Crystal record: Ti2NbCo3 (Imma)

The starting structure is a calculated one from the Alexandria database (agm005771944).

How was it computed?
Our DFT code relaxed the cell in r2SCAN, with our DFT code's soft PAW datasets, plane waves to 500 eV, Gaussian smearing of 0.1 eV. That geometry also served for the hybrid HSE06 (our DFT code). A copy was also relaxed with PBEsol (our DFT code).

Computing times, on virtual CPUs of a shared AMD EPYC server
Method | k-points | One run
r2SCAN (our DFT code) | 9×9×9 | 98 s on 2 CPUs
r2SCAN (VASP) | 9×9×9 | not given
PBEsol (our DFT code) | 9×9×9 | 1.7 min on 1 CPU
r2SCAN (our DFT code, second run) | 9×9×9 | 1.7 min on 4 CPUs
MS-PBEl (VASP) | 9×9×9 | not given
HSE06 (our DFT code) | 9×9×9 | 79 s on 16 CPUs
One run is the wall time to compute the 12-atom cell from scratch, at fixed geometry with those k-points, plus any analysis of its bands, orbitals and charges, which differs between methods.

The properties listed below are for a state with no moment on Co. HSE06 tends to make a metal's bands too wide and its moments too large, so a GGA is often nearer to measurement. The density of states is a broadened average over interpolated bands, and can be 20% or more from the value at the Fermi level itself.

Where are the atoms?
The crystal is orthorhombic (Imma). Its primitive cell in POSCAR format:
Ti2NbCo3
1.0
-4.0685 0 0
0 6.5709 0
2.0343 -3.2854 -5.8757
Ti Co Nb
4 6 2
Direct
0.842 0.592 0.684
0.158 0.408 0.316
0.4781 0.2281 0.9563
0.5219 0.7719 0.0437
0 0.5 0
0 0 0
0.6651 0.2051 0.3302
0.3349 0.7949 0.6698
0.6651 0.6251 0.3302
0.3349 0.3749 0.6698
0.1791 0.9291 0.3582
0.8209 0.0709 0.6418

What does the calculation predict?
Formation energy (eV/atom): r2SCAN gives −0.219, PBEsol gives −0.342
Volume per atom (Å³): r2SCAN gives 13.09, PBEsol gives 12.86
Bulk modulus (GPa): PBEsol gives 207
Density of states within 0.4 eV of E_F (states/eV per atom): r2SCAN gives 0.73, HSE06 gives 0.35, PBEsol gives 0.84
Shear modulus (GPa): PBEsol gives 76
Debye temperature from elasticity (K): PBEsol gives 444

It has no band gap in r2SCAN. It has none in HSE06 either.

What is known of its stability?
At 0 K, PBEsol finds it unstable, with imaginary vibration at the zone centre (down to 26i cm⁻¹).